Relaxed structures: SrMgIn3

Films of SrMgIn3 with (100) faces were cut to different thicknesses. Each has the bulk's composition, and bare surfaces. The in-plane lattice was held at the bulk's, and all atoms relaxed.

SrMgIn3 (I-4m2), relaxed in r2SCAN (our DFT code):
{"group": "I-4m2", "cell": {"a": 4.701, "c": 12.643}, "sites": [["In", "2d", 0, 0.5, 0.75], ["In", "4e", 0, 0, 0.3889], ["Mg", "2c", 0, 0.5, 0.25], ["Sr", "2a", 0, 0, 0]]}

SrMgIn3 (I-4m2), relaxed in PBEsol (our DFT code):
{"group": "I-4m2", "cell": {"a": 4.653, "c": 12.577}, "sites": [["In", "2d", 0, 0.5, 0.75], ["In", "4e", 0, 0, 0.3895], ["Mg", "2c", 0, 0.5, 0.25], ["Sr", "2a", 0, 0, 0]]}

SrMgIn3 (I-4m2), relaxed in WC (SIESTA):
{"group": "I-4m2", "cell": {"a": 4.671, "c": 12.666}, "sites": [["In", "2d", 0, 0.5, 0.75], ["In", "4e", 0, 0, 0.3897], ["Mg", "2c", 0, 0.5, 0.25], ["Sr", "2a", 0, 0, 0]]}

The (100) surface of SrMgIn3 (I-4m2), 4.7 Å film, relaxed in r2SCAN (our DFT code):
10
Lattice="4.7016 0 0 0 12.6408 0 0 0 15.3271" pbc="T T F"
In 2.351 1.244 5.918
Mg 0 3.103 6.105
In 2.351 11.093 6.81
Sr 2.351 6.701 6.968
In 0 9.461 7.087
In 2.351 3.141 8.24
Sr 0 0.381 8.359
In 0 4.772 8.517
Mg 2.351 9.423 9.222
In 0 7.565 9.409

The (100) surface of SrMgIn3 (I-4m2), 4.7 Å film, relaxed in PBEsol (our DFT code):
10
Lattice="4.6534 0 0 0 12.5766 0 0 0 15.3271" pbc="T T F"
In 2.327 1.25 5.918
Mg 0 3.121 6.124
In 2.327 11.032 6.766
Sr 2.327 6.649 7.01
In 0 9.39 7.064
Sr 0 0.361 8.317
In 2.327 3.101 8.264
In 0 4.744 8.561
Mg 2.327 9.409 9.203
In 0 7.538 9.409

The (100) surface of SrMgIn3 (I-4m2), 4.7 Å film, relaxed in WC (SIESTA):
10
Lattice="4.6711 0 0 0 12.6657 0 0 0 15.3271" pbc="T T F"
In 2.336 1.302 5.911
Mg 0 3.199 6.18
In 2.336 11.107 6.658
In 0 9.423 6.977
Sr 2.336 6.634 7.067
Sr 0 0.301 8.26
In 2.336 3.09 8.35
In 0 4.774 8.669
Mg 2.336 9.532 9.148
In 0 7.634 9.416

The (100) surface of SrMgIn3 (I-4m2), 7.0 Å film, relaxed in r2SCAN (our DFT code):
15
Lattice="4.7016 0 0 0 12.6408 0 0 0 17.6542" pbc="T T F"
In 0 9.336 6.174
In 2.351 11.095 6.343
In 2.351 1.328 6.361
Sr 2.351 6.656 6.605
Mg 0 3.075 6.666
In 2.351 3.121 8.827
In 0 5.041 8.827
In 0 7.916 8.827
Mg 2.351 9.611 8.827
Sr 0 12.458 8.827
Mg 0 3.075 10.988
Sr 2.351 6.656 11.049
In 2.351 1.328 11.293
In 2.351 11.095 11.311
In 0 9.336 11.48

The (100) surface of SrMgIn3 (I-4m2), 7.0 Å film, relaxed in PBEsol (our DFT code):
15
Lattice="4.6534 0 0 0 12.5766 0 0 0 17.6542" pbc="T T F"
In 0 9.273 6.193
In 2.327 11.034 6.33
In 2.327 1.313 6.37
Sr 2.327 6.606 6.646
Mg 0 3.079 6.652
In 2.327 3.092 8.827
In 0 5.017 8.827
In 0 7.881 8.827
Mg 2.327 9.592 8.827
Sr 0 12.421 8.827
Mg 0 3.079 11.003
Sr 2.327 6.606 11.009
In 2.327 1.313 11.285
In 2.327 11.034 11.325
In 0 9.273 11.461

The (100) surface of SrMgIn3 (I-4m2), 7.0 Å film, relaxed in WC (SIESTA):
15
Lattice="4.6711 0 0 0 12.6657 0 0 0 17.6542" pbc="T T F"
In 0 9.33 6.154
In 2.336 1.319 6.344
In 2.336 11.111 6.307
Mg 0 3.093 6.655
Sr 2.336 6.66 6.686
In 2.336 3.12 8.827
In 0 5.07 8.827
In 0 7.957 8.827
Mg 2.336 9.675 8.827
Sr 0 12.479 8.827
Mg 0 3.093 10.999
Sr 2.336 6.66 10.968
In 2.336 1.319 11.31
In 2.336 11.111 11.347
In 0 9.33 11.5

The (100) surface of SrMgIn3 (I-4m2), 9.3 Å film, relaxed in r2SCAN (our DFT code):
20
Lattice="4.7016 0 0 0 12.6408 0 0 0 19.9813" pbc="T T F"
In 2.351 1.274 6.092
Mg 0 2.981 6.363
In 2.351 11.113 6.544
In 0 9.496 6.577
Sr 2.351 6.766 6.681
In 2.351 3.074 8.538
In 0 4.932 8.521
Sr 0 12.6 8.824
In 0 7.766 8.946
Mg 2.351 9.522 9.062
Mg 0 3.201 10.919
In 2.351 1.446 11.035
Sr 2.351 6.28 11.157
In 0 9.394 11.443
In 2.351 11.252 11.46
Sr 0 0.446 13.3
In 2.351 3.176 13.404
In 0 4.792 13.437
Mg 2.351 9.301 13.619
In 0 7.595 13.89

The (100) surface of SrMgIn3 (I-4m2), 9.3 Å film, relaxed in PBEsol (our DFT code):
20
Lattice="4.6534 0 0 0 12.5766 0 0 0 19.9813" pbc="T T F"
In 2.327 1.264 6.088
Mg 0 2.978 6.372
In 0 9.427 6.607
In 2.327 11.061 6.558
Sr 2.327 6.721 6.733
In 2.327 3.054 8.537
In 0 4.913 8.538
Sr 0 12.54 8.829
In 0 7.723 8.976
Mg 2.327 9.488 9.067
Mg 0 3.2 10.915
In 2.327 1.435 11.005
Sr 2.327 6.252 11.152
In 0 9.342 11.444
In 2.327 11.202 11.444
Sr 0 0.433 13.248
In 2.327 3.139 13.375
In 0 4.773 13.423
Mg 2.327 9.267 13.609
In 0 7.553 13.894

The (100) surface of SrMgIn3 (I-4m2), 9.3 Å film, relaxed in WC (SIESTA):
20
Lattice="4.6711 0 0 0 12.6657 0 0 0 19.9813" pbc="T T F"
In 2.336 1.255 6.02
Mg 0 2.99 6.334
In 0 9.47 6.573
In 2.336 11.129 6.579
Sr 2.336 6.812 6.754
In 2.336 3.079 8.491
In 0 4.964 8.505
Sr 0 12.613 8.816
In 0 7.788 9.002
Mg 2.336 9.562 9.104
Mg 0 3.229 10.878
In 2.336 1.455 10.979
Sr 2.336 6.281 11.165
In 0 9.412 11.49
In 2.336 11.297 11.476
Sr 0 0.479 13.227
In 2.336 3.137 13.408
In 0 4.796 13.402
Mg 2.336 9.323 13.647
In 0 7.587 13.961
